Relaxed structures: SnO2

In SnO2, one Sn atom in 16 was replaced by Li or Cu. All runs used one cell of 48 atoms, in which the atoms and the lattice relaxed.

Li substituting for Sn in SnO2 (Pbcn), 1 in 16, spin-polarized, relaxed in HSE06:
{"group": "C2", "cell": {"a": 14.038, "b": 11.56, "c": 9.38, "beta": 131.69}, "sites": [["Li", "2a", 0, 0.2977, 0], ["O", "4c", 0.0707, 0.4392, 0.9704], ["O", "4c", 0.0769, 0.1814, 0.4348], ["O", "4c", 0.0796, 0.6813, 0.9444], ["O", "4c", 0.0846, 0.9274, 0.4715], ["O", "4c", 0.0847, 0.1822, 0.9457], ["O", "4c", 0.0853, 0.4299, 0.4727], ["O", "4c", 0.0862, 0.6784, 0.4536], ["O", "4c", 0.0862, 0.9313, 0.9709], ["O", "4c", 0.1604, 0.0698, 0.2915], ["O", "4c", 0.1634, 0.3197, 0.7815], ["O", "4c", 0.1644, 0.5674, 0.8041], ["O", "4c", 0.1659, 0.8183, 0.7832], ["O", "4c", 0.1661, 0.8193, 0.2778], ["O", "4c", 0.1664, 0.3219, 0.2844], ["O", "4c", 0.1682, 0.0667, 0.7999], ["O", "4c", 0.1723, 0.5734, 0.3117], ["Sn", "2a", 0, 0.7962, 0], ["Sn", "2b", 0, 0.294, 0.5], ["Sn", "2b", 0, 0.7922, 0.5], ["Sn", "4c", 0.0004, 0.0382, 0.7453], ["Sn", "4c", 0.0066, 0.5449, 0.256], ["Sn", "4c", 0.244, 0.7038, 0.0007], ["Sn", "4c", 0.2443, 0.4499, 0.2495], ["Sn", "4c", 0.246, 0.2098, 0.4905], ["Sn", "4c", 0.2494, 0.4559, 0.749]]}

Li substituting for Sn in SnO2 (Pbcn), 1 in 16, spin-polarized, relaxed in PBEsol:
{"group": "C2", "cell": {"a": 14.055, "b": 11.624, "c": 9.384, "beta": 131.5}, "sites": [["Li", "2a", 0, 0.285, 0], ["O", "4c", 0.0735, 0.4344, 0.9705], ["O", "4c", 0.0843, 0.1791, 0.4495], ["O", "4c", 0.0844, 0.6786, 0.4523], ["O", "4c", 0.085, 0.9291, 0.468], ["O", "4c", 0.0853, 0.6807, 0.949], ["O", "4c", 0.0853, 0.1774, 0.9463], ["O", "4c", 0.0863, 0.9277, 0.9694], ["O", "4c", 0.0865, 0.4283, 0.4697], ["O", "4c", 0.1618, 0.3237, 0.7812], ["O", "4c", 0.1642, 0.0709, 0.298], ["O", "4c", 0.1646, 0.5694, 0.8004], ["O", "4c", 0.165, 0.82, 0.278], ["O", "4c", 0.1655, 0.3221, 0.2849], ["O", "4c", 0.1657, 0.5741, 0.3028], ["O", "4c", 0.1674, 0.0689, 0.7957], ["O", "4c", 0.1684, 0.8201, 0.7815], ["Sn", "2a", 0, 0.7935, 0], ["Sn", "2b", 0, 0.2937, 0.5], ["Sn", "2b", 0, 0.7956, 0.5], ["Sn", "4c", 0.0009, 0.5449, 0.2507], ["Sn", "4c", 0.0022, 0.0433, 0.7515], ["Sn", "4c", 0.2451, 0.4541, 0.2503], ["Sn", "4c", 0.2484, 0.205, 0.9977], ["Sn", "4c", 0.2491, 0.9562, 0.2489], ["Sn", "4c", 0.2498, 0.2082, 0.4969]]}

Cu substituting for Sn in SnO2 (Pbcn), 1 in 16, spin-polarized, relaxed in HSE06:
{"group": "C2", "cell": {"a": 14.014, "b": 11.45, "c": 9.409, "beta": 132.16}, "sites": [["Cu", "2a", 0, 0.3005, 0], ["O", "4c", 0.0822, 0.1827, 0.9526], ["O", "4c", 0.0824, 0.4265, 0.9681], ["O", "4c", 0.0849, 0.9279, 0.971], ["O", "4c", 0.0855, 0.1786, 0.4502], ["O", "4c", 0.0855, 0.4283, 0.4701], ["O", "4c", 0.0865, 0.6803, 0.4521], ["O", "4c", 0.0874, 0.6785, 0.9509], ["O", "4c", 0.0887, 0.9298, 0.4729], ["O", "4c", 0.1527, 0.3193, 0.2598], ["O", "4c", 0.1642, 0.0705, 0.8025], ["O", "4c", 0.1642, 0.5703, 0.7991], ["O", "4c", 0.1645, 0.3203, 0.7793], ["O", "4c", 0.1645, 0.8222, 0.7789], ["O", "4c", 0.1649, 0.5714, 0.3001], ["O", "4c", 0.1655, 0.8197, 0.2821], ["O", "4c", 0.1672, 0.069, 0.3029], ["Sn", "2a", 0, 0.7901, 0], ["Sn", "2b", 0, 0.292, 0.5], ["Sn", "2b", 0, 0.7948, 0.5], ["Sn", "4c", 0.0009, 0.5425, 0.2507], ["Sn", "4c", 0.0009, 0.0441, 0.2467], ["Sn", "4c", 0.2467, 0.2082, 0.0013], ["Sn", "4c", 0.2471, 0.4579, 0.245], ["Sn", "4c", 0.2474, 0.2074, 0.4945], ["Sn", "4c", 0.2497, 0.456, 0.7501]]}

Cu substituting for Sn in SnO2 (Pbcn), 1 in 16, spin-polarized, relaxed in PBEsol:
{"group": "C2", "cell": {"a": 14.075, "b": 11.474, "c": 9.453, "beta": 132.14}, "sites": [["Cu", "2a", 0, 0.2999, 0], ["O", "4c", 0.0835, 0.1804, 0.9564], ["O", "4c", 0.0835, 0.4243, 0.9674], ["O", "4c", 0.0858, 0.9264, 0.9707], ["O", "4c", 0.0864, 0.177, 0.4521], ["O", "4c", 0.0865, 0.4266, 0.4701], ["O", "4c", 0.087, 0.6784, 0.4536], ["O", "4c", 0.0885, 0.6769, 0.9529], ["O", "4c", 0.0895, 0.9281, 0.4728], ["O", "4c", 0.1523, 0.3216, 0.2614], ["O", "4c", 0.1632, 0.072, 0.8003], ["O", "4c", 0.1634, 0.5716, 0.7975], ["O", "4c", 0.1635, 0.8238, 0.7791], ["O", "4c", 0.1637, 0.3218, 0.7793], ["O", "4c", 0.1642, 0.5737, 0.2982], ["O", "4c", 0.1643, 0.8215, 0.2817], ["O", "4c", 0.1669, 0.0704, 0.302], ["Sn", "2a", 0, 0.7891, 0], ["Sn", "2b", 0, 0.291, 0.5], ["Sn", "2b", 0, 0.7937, 0.5], ["Sn", "4c", 0.001, 0.0434, 0.2468], ["Sn", "4c", 0.0011, 0.5415, 0.2507], ["Sn", "4c", 0.2465, 0.209, 0.0012], ["Sn", "4c", 0.2468, 0.4585, 0.245], ["Sn", "4c", 0.2474, 0.2093, 0.4939], ["Sn", "4c", 0.2498, 0.4569, 0.7502]]}

Cu substituting for Sn in SnO2 (Pbcn), 1 in 16, spin-polarized, relaxed in r2SCAN:
{"group": "C2", "cell": {"a": 14.046, "b": 11.464, "c": 9.43, "beta": 132.14}, "sites": [["Cu", "2a", 0, 0.2999, 0], ["O", "4c", 0.0828, 0.1816, 0.9543], ["O", "4c", 0.0829, 0.426, 0.9675], ["O", "4c", 0.0852, 0.9274, 0.9706], ["O", "4c", 0.0857, 0.1781, 0.4508], ["O", "4c", 0.0859, 0.4278, 0.47], ["O", "4c", 0.0866, 0.6796, 0.4525], ["O", "4c", 0.0876, 0.678, 0.9516], ["O", "4c", 0.0889, 0.9292, 0.4728], ["O", "4c", 0.1531, 0.3202, 0.2615], ["O", "4c", 0.1638, 0.071, 0.8016], ["O", "4c", 0.164, 0.5708, 0.7985], ["O", "4c", 0.1642, 0.8227, 0.7791], ["O", "4c", 0.1644, 0.3208, 0.7794], ["O", "4c", 0.1648, 0.5722, 0.2995], ["O", "4c", 0.165, 0.8204, 0.282], ["O", "4c", 0.1671, 0.0695, 0.3025], ["Sn", "2a", 0, 0.79, 0], ["Sn", "2b", 0, 0.2918, 0.5], ["Sn", "2b", 0, 0.7944, 0.5], ["Sn", "4c", 0.001, 0.5423, 0.2508], ["Sn", "4c", 0.001, 0.0439, 0.2469], ["Sn", "4c", 0.2468, 0.2084, 0.0012], ["Sn", "4c", 0.2468, 0.4579, 0.2448], ["Sn", "4c", 0.2474, 0.2081, 0.4944], ["Sn", "4c", 0.2498, 0.4563, 0.7502]]}
